Relaxed structures: InS

Biaxial strain was applied to InS in the (001) plane. Positive strain is tensile. The atoms and the rest of the lattice relaxed, so that the only stress is the imposed one.

InS (Pnnm), relaxed in PBEsol+D3 (SIESTA) (doubtful: it relaxed to a cell whose proportions differ from the given one's by over 8%):
{"group": "Pnnm", "cell": {"a": 4.151, "b": 10.835, "c": 3.945}, "sites": [["In", "4g", 0.0992, 0.1215, 0], ["S", "4g", 0.0067, 0.3523, 0]]}

InS (Pnnm), -0.5% biaxial strain in the (001) plane, relaxed in r2SCAN (our DFT code):
{"group": "Pnnm", "cell": {"a": 4.672, "b": 10.619, "c": 3.972}, "sites": [["In", "4g", 0.1254, 0.1192, 0], ["S", "4g", 0.0386, 0.6548, 0]]}

InS (Pnnm), -0.5% biaxial strain in the (001) plane, relaxed in PBEsol (our DFT code):
{"group": "Pnnm", "cell": {"a": 4.341, "b": 10.649, "c": 3.961}, "sites": [["In", "4g", 0.1208, 0.1201, 0], ["S", "4g", 0.0067, 0.6499, 0]]}

InS (Pnnm), -0.5% biaxial strain in the (001) plane, relaxed in vdW-DF2 (VASP):
{"group": "Pnnm", "cell": {"a": 4.964, "b": 10.93, "c": 4.123}, "sites": [["In", "4g", 0.1205, 0.1209, 0], ["S", "4g", 0.0544, 0.6547, 0]]}

InS (Pnnm), -0.5% biaxial strain in the (001) plane, relaxed in PBEsol+D3 (SIESTA) (doubtful: it relaxed to a cell whose proportions differ from the given one's by over 8%):
{"group": "Pnnm", "cell": {"a": 4.129, "b": 10.782, "c": 3.96}, "sites": [["In", "4g", 0.1001, 0.1217, 0], ["S", "4g", 0.0086, 0.3531, 0]]}

InS (Pnnm), +0.5% biaxial strain in the (001) plane, relaxed in r2SCAN (our DFT code):
{"group": "Pnnm", "cell": {"a": 4.719, "b": 10.726, "c": 3.958}, "sites": [["In", "4g", 0.1217, 0.1195, 0], ["S", "4g", 0.0452, 0.6562, 0]]}

InS (Pnnm), +0.5% biaxial strain in the (001) plane, relaxed in PBEsol (our DFT code):
{"group": "Pnnm", "cell": {"a": 4.384, "b": 10.756, "c": 3.94}, "sites": [["In", "4g", 0.1179, 0.1201, 0], ["S", "4g", 0.0122, 0.6514, 0]]}

InS (Pnnm), +0.5% biaxial strain in the (001) plane, relaxed in vdW-DF2 (VASP):
{"group": "Pnnm", "cell": {"a": 5.014, "b": 11.04, "c": 4.109}, "sites": [["In", "4g", 0.1173, 0.1211, 0], ["S", "4g", 0.0603, 0.6561, 0]]}

InS (Pnnm), +0.5% biaxial strain in the (001) plane, relaxed in PBEsol+D3 (SIESTA) (doubtful: it relaxed to a cell whose proportions differ from the given one's by over 8%):
{"group": "Pnnm", "cell": {"a": 4.171, "b": 10.89, "c": 3.932}, "sites": [["In", "4g", 0.099, 0.1213, 0], ["S", "4g", 0.0053, 0.3515, 0]]}

InS (Pnnm), +1% biaxial strain in the (001) plane, relaxed in r2SCAN (our DFT code):
{"group": "Pnnm", "cell": {"a": 4.743, "b": 10.779, "c": 3.952}, "sites": [["In", "4g", 0.1198, 0.1196, 0], ["S", "4g", 0.0486, 0.657, 0]]}

InS (Pnnm), +1% biaxial strain in the (001) plane, relaxed in PBEsol (our DFT code):
{"group": "Pnnm", "cell": {"a": 4.406, "b": 10.809, "c": 3.931}, "sites": [["In", "4g", 0.1165, 0.12, 0], ["S", "4g", 0.015, 0.6522, 0]]}

InS (Pnnm), +1% biaxial strain in the (001) plane, relaxed in vdW-DF2 (VASP):
{"group": "Pnnm", "cell": {"a": 5.039, "b": 11.095, "c": 4.103}, "sites": [["In", "4g", 0.1157, 0.1213, 0], ["S", "4g", 0.0634, 0.6567, 0]]}

InS (Pnnm), +1% biaxial strain in the (001) plane, relaxed in r2SCAN+D3(BJ) (our DFT code):
{"group": "Pnnm", "cell": {"a": 4.536, "b": 10.815, "c": 3.937}, "sites": [["In", "4g", 0.1193, 0.1194, 0], ["S", "4g", 0.0292, 0.6549, 0]]}

InS (Pnnm), +1% biaxial strain in the (001) plane, relaxed in PBEsol+D3 (SIESTA) (doubtful: it relaxed to a cell whose proportions differ from the given one's by over 8%):
{"group": "Pnnm", "cell": {"a": 4.192, "b": 10.944, "c": 3.918}, "sites": [["In", "4g", 0.0986, 0.121, 0], ["S", "4g", 0.0036, 0.3507, 0]]}

InS (Pnnm), +1% biaxial strain in the (001) plane, other dimensions held, relaxed in r2SCAN (our DFT code):
{"group": "Pnnm", "cell": {"a": 4.743, "b": 10.779, "c": 3.964}, "sites": [["In", "4g", 0.1196, 0.1197, 0], ["S", "4g", 0.05, 0.6571, 0]]}

InS (Pnnm), +1% biaxial strain in the (001) plane, other dimensions held, relaxed in PBEsol (our DFT code):
{"group": "Pnnm", "cell": {"a": 4.406, "b": 10.809, "c": 3.95}, "sites": [["In", "4g", 0.1166, 0.1201, 0], ["S", "4g", 0.0169, 0.6523, 0]]}

InS (Pnnm), +1% biaxial strain in the (001) plane, other dimensions held, relaxed in vdW-DF2 (VASP):
{"group": "Pnnm", "cell": {"a": 5.039, "b": 11.095, "c": 4.116}, "sites": [["In", "4g", 0.1154, 0.1214, 0], ["S", "4g", 0.0646, 0.6568, 0]]}

InS (Pnnm), +1% biaxial strain in the (001) plane, other dimensions held, relaxed in PBEsol+D3 (SIESTA) (doubtful: it relaxed to a cell whose proportions differ from the given one's by over 8%):
{"group": "Pnnm", "cell": {"a": 4.192, "b": 10.944, "c": 3.946}, "sites": [["In", "4g", 0.0998, 0.1211, 0], ["S", "4g", 0.0018, 0.3506, 0]]}
